Crystal record: HfVPd3Se10 (Cm)

This crystal was derived from HfVPd3Te10 (Cm; itself made from PdTe2 by substitution) by replacing Te by Se.

Method
The DFT code relaxed the cell in rVV10, with the DFT code's soft PAW datasets, plane waves to 420 eV, Gaussian smearing of 0.1 eV. That geometry also served for r2SCAN.

Computing times, on virtual CPUs of a shared Intel Xeon (Granite Rapids) server
Method | k-points | One run
rVV10 | 9×9×2 | 2.9 min on 16 CPUs
r2SCAN | 9×9×2 | 6.7 min on 6 CPUs
HSEsol | 5×5×1 | 6.6 min on 12 CPUs
One run is the wall time to compute the 15-atom cell from scratch, at fixed geometry with those k-points, plus any analysis of its bands, orbitals and charges, which differs between methods.

An atom moved by 1.2 Å as the cell relaxed, so its bonds may not be those that it was built with. The density of states is a broadened average over interpolated bands, and can be 20% or more from the value at the Fermi level itself. The spins were started parallel, and another order may lie lower. The geometry comes from the rVV10 functional, which tends to make lattice constants too large, by up to about 3%.

Structure
data_HfVPd3Se10
_symmetry_space_group_name_H-M 'Cm'
_symmetry_Int_Tables_number 8
_cell_length_a 12.824
_cell_length_b 3.723
_cell_length_c 13.981
_cell_angle_alpha 90
_cell_angle_beta 94.15
_cell_angle_gamma 90
loop_
_atom_site_label
_atom_site_fract_x
_atom_site_fract_y
_atom_site_fract_z
V1 0.7782 0 0.4191
Pd1 0.0203 0 0.9971
Pd2 0.1963 0 0.5817
Pd3 0.4042 0 0.2052
Se1 0.385 0 0.0204
Se2 0.232 0 0.7658
Se3 0.9472 0 0.8163
Se4 0.8454 0 0.5814
Se5 0.5604 0 0.6094
Se6 0.4139 0 0.3871
Se7 0.1455 0 0.3984
Se8 0.0404 0 0.1815
Se9 0.7728 0 0.2313
Se10 0.6661 0 0.9921
Hf1 0.5923 0 0.813

Properties
Method | Formation energy (eV/atom) | Spin moment per atom (μB) | Volume per atom (Å³) | Density of states within 0.4 eV of E_F (states/eV per atom)
rVV10 | −0.485 | 0.05 | 22.19 | 0.47
r2SCAN | n/a | 0.06 | n/a | 0.40

It has no band gap in rVV10, and the states at the Fermi level are mainly Se p and V d.